Relaxed structures: V2Bi5O12

In V2Bi5O12, the spins of the V atoms were started parallel, alternating in sign from one plane of V to the next, or absent. Indices refer to the conventional cell of the ordered crystal (C2/m). The atoms, the lattice and the sizes of the moments relaxed in each state.

V2Bi5O12 (C2/m), spins ferromagnetic, relaxed in PBEsol (Quantum ESPRESSO):
{"group": "C2/m", "cell": {"a": 12.557, "b": 5.885, "c": 7.467, "beta": 106.94}, "sites": [["Bi", "2a", 0, 0, 0], ["Bi", "4i", 0.1872, 0.5, 0.8548], ["Bi", "4i", 0.1889, 0.5, 0.3332], ["O", "4i", 0.0007, 0, 0.6789], ["O", "4i", 0.0017, 0.5, 0.3296], ["O", "8j", 0.1522, 0.2531, 0.5759], ["O", "8j", 0.1525, 0.2533, 0.0781], ["V", "4h", 0, 0.2283, 0.5]]}

V2Bi5O12 (started in C2/m), spins alternating (110) planes, relaxed in r2SCAN (VASP):
{"group": "C2", "cell": {"a": 12.554, "b": 6.007, "c": 7.462, "beta": 107.06}, "sites": [["Bi", "2a", 0, 0.0014, 0], ["Bi", "4c", 0.1861, 0.4986, 0.8564], ["Bi", "4c", 0.1887, 0.499, 0.3311], ["O", "4c", 0.0006, 0.0107, 0.679], ["O", "4c", 0.0015, 0.4999, 0.3258], ["O", "4c", 0.1492, 0.2595, 0.0767], ["O", "4c", 0.1505, 0.2599, 0.5745], ["O", "4c", 0.152, 0.7472, 0.076], ["O", "4c", 0.152, 0.7507, 0.5773], ["V", "2b", 0, 0.2051, 0.5], ["V", "2b", 0, 0.7425, 0.5]]}

V2Bi5O12 (started in C2/m), spins alternating (110) planes, relaxed in PBEsol (Quantum ESPRESSO):
{"group": "C2", "cell": {"a": 12.533, "b": 5.92, "c": 7.468, "beta": 106.99}, "sites": [["Bi", "2a", 0, 0.0013, 0], ["Bi", "4c", 0.1876, 0.5004, 0.8552], ["Bi", "4c", 0.1896, 0.5006, 0.3334], ["O", "4c", 0.0007, 0.0034, 0.6798], ["O", "4c", 0.0017, 0.503, 0.329], ["O", "4c", 0.151, 0.2573, 0.5745], ["O", "4c", 0.1516, 0.2571, 0.0782], ["O", "4c", 0.1527, 0.751, 0.5768], ["O", "4c", 0.1534, 0.7497, 0.0777], ["V", "2b", 0, 0.2055, 0.5], ["V", "2b", 0, 0.7481, 0.5]]}

V2Bi5O12 (C2/m), no spin, relaxed in r2SCAN (VASP):
{"group": "C2/m", "cell": {"a": 12.601, "b": 5.925, "c": 7.467, "beta": 106.94}, "sites": [["Bi", "2a", 0, 0, 0], ["Bi", "4i", 0.1855, 0.5, 0.8556], ["Bi", "4i", 0.1874, 0.5, 0.3306], ["O", "4i", 0.0004, 0, 0.6785], ["O", "4i", 0.0017, 0.5, 0.3243], ["O", "8j", 0.1509, 0.2551, 0.077], ["O", "8j", 0.151, 0.255, 0.5758], ["V", "4h", 0, 0.2278, 0.5]]}

V2Bi5O12 (C2/m), no spin, relaxed in PBEsol (Quantum ESPRESSO):
{"group": "C2/m", "cell": {"a": 12.565, "b": 5.872, "c": 7.464, "beta": 106.88}, "sites": [["Bi", "2a", 0, 0, 0], ["Bi", "4i", 0.1869, 0.5, 0.8549], ["Bi", "4i", 0.1887, 0.5, 0.333], ["O", "4i", 0.0006, 0, 0.6781], ["O", "4i", 0.0019, 0.5, 0.3269], ["O", "8j", 0.1518, 0.254, 0.5757], ["O", "8j", 0.1524, 0.2529, 0.0782], ["V", "4h", 0, 0.2287, 0.5]]}
